Relaxed structures: LuNi4Cd

One point defect at a time was put into LuNi4Cd: Ni vacancy; Lu vacancy. The perfect cell has 24 atoms. Its lattice was held, and the atoms relaxed.

A neutral Ni vacancy in LuNi4Cd (F-43m), 24-atom cell, relaxed in r2SCAN:
{"group": "R3m", "cell": {"a": 9.755, "c": 11.948}, "sites": [["Cd", "3a", 0, 0, 0.2499], ["Cd", "9b", 0.0017, 0.5008, 0.2497], ["Lu", "3a", 0, 0, 0.0011], ["Lu", "9b", 0.168, 0.336, 0.3333], ["Ni", "9b", 0.0831, 0.1661, 0.794], ["Ni", "9b", 0.1639, 0.0819, 0.4568], ["Ni", "9b", 0.1672, 0.3344, 0.9576], ["Ni", "18c", 0.0827, 0.4148, 0.7917]]}

A neutral Ni vacancy in LuNi4Cd (F-43m), 24-atom cell, relaxed in PBEsol:
{"group": "R3m", "cell": {"a": 9.708, "c": 11.89}, "sites": [["Cd", "3a", 0, 0, 0.2501], ["Cd", "9b", 0.0016, 0.5008, 0.2497], ["Lu", "3a", 0, 0, 0.0008], ["Lu", "9b", 0.168, 0.336, 0.3333], ["Ni", "9b", 0.083, 0.166, 0.7933], ["Ni", "9b", 0.1641, 0.082, 0.4576], ["Ni", "9b", 0.1672, 0.3343, 0.9577], ["Ni", "18c", 0.0827, 0.415, 0.7917]]}

A neutral Lu vacancy in LuNi4Cd (F-43m), 24-atom cell, relaxed in r2SCAN:
{"group": "P-43m", "cell": {"a": 6.898}, "sites": [["Cd", "4e", 0.2222, 0.2222, 0.7778], ["Lu", "3c", 0, 0.5, 0.5], ["Ni", "4e", 0.377, 0.377, 0.377], ["Ni", "12i", 0.128, 0.128, 0.3801]]}

A neutral Lu vacancy in LuNi4Cd (F-43m), 24-atom cell, relaxed in PBEsol:
{"group": "P-43m", "cell": {"a": 6.865}, "sites": [["Cd", "4e", 0.224, 0.224, 0.776], ["Lu", "3c", 0, 0.5, 0.5], ["Ni", "4e", 0.3767, 0.3767, 0.3767], ["Ni", "12i", 0.1277, 0.1277, 0.3795]]}
